HfTiW2N4O4 (Cm)

This crystal was modelled from ZrWN2O2 (C2/m; itself made from TaNO by substitution) by replacing 50% of the Zr by Hf in an ordered pattern, then replacing Zr by Ti.

PBEsol: plane-wave DFT (VASP), gave the structure
PET-OMat-S: machine-learned potential, relaxed for itself
r2SCAN: meta-GGA DFT (VASP), at the PBEsol geometry

Computing times, on virtual CPUs of a shared server
Method | k-points | One run
PBEsol (VASP) | 6×6×4 | 4.9 min on 2 CPUs
r2SCAN (VASP) | 6×6×4 | 4.7 min on 4 CPUs
PET-OMat-S | n/a | under 1 s on 1 CPU
One run is the wall time to compute the 12-atom cell from scratch, at fixed geometry with those k-points, plus any analysis of its bands, orbitals and charges, which differs between methods.

Spin-orbit coupling is left out of the properties listed below, though the crystal holds W. In PBEsol, the valence edge lies off the points of symmetry and was only roughly located, which at times puts the hole mass 10% or more off.

The crystal is monoclinic (Cm). Its primitive cell in extended XYZ format, in Å:
12
Lattice="6.4497 -1.9267 0.0025 6.4497 1.9267 0.0025 -2.0107 0 6.3379" pbc="T T T"
N 9.357 0 0.878
N 1.462 0 5.342
N 5.56 0 0.881
N 5.399 0 5.393
O 7.318 0 3.158
O 3.556 0 3.226
O 9.758 0 5.119
O 1.197 0 1.281
Hf 3.547 0 1.191
Ti 7.273 0 5.18
W 7.35 0 1.36
W 3.555 0 5.048

Hf has 4 N at 2.04 to 2.19 and 2 O at 2.04 to 2.35 Å; Ti has 4 N at 1.89 to 2.04 and 1 O at 2.02 Å.

At 0 K, PET-OMat-S finds it unstable, with imaginary vibration at the zone centre (down to 34i cm⁻¹).

Property | Method and value
Band gap (eV) | PBEsol gives 0.94, r2SCAN gives 1.22
Formation energy (eV/atom) | PBEsol gives −1.714
Volume per atom (Å³) | PBEsol gives 13.13, PET-OMat-S gives 13.57
Harmonic-mean electron mass (m_e) | PBEsol gives 0.522
Harmonic-mean hole mass (m_e) | PBEsol gives 1.78

In PBEsol the gap is indirect; the valence edge is mainly N p; the conduction edge is mainly W d and Ti d. Local-orbital PBE in the program CP2K disagrees on the harmonic-mean hole mass, giving 2.26 m_e.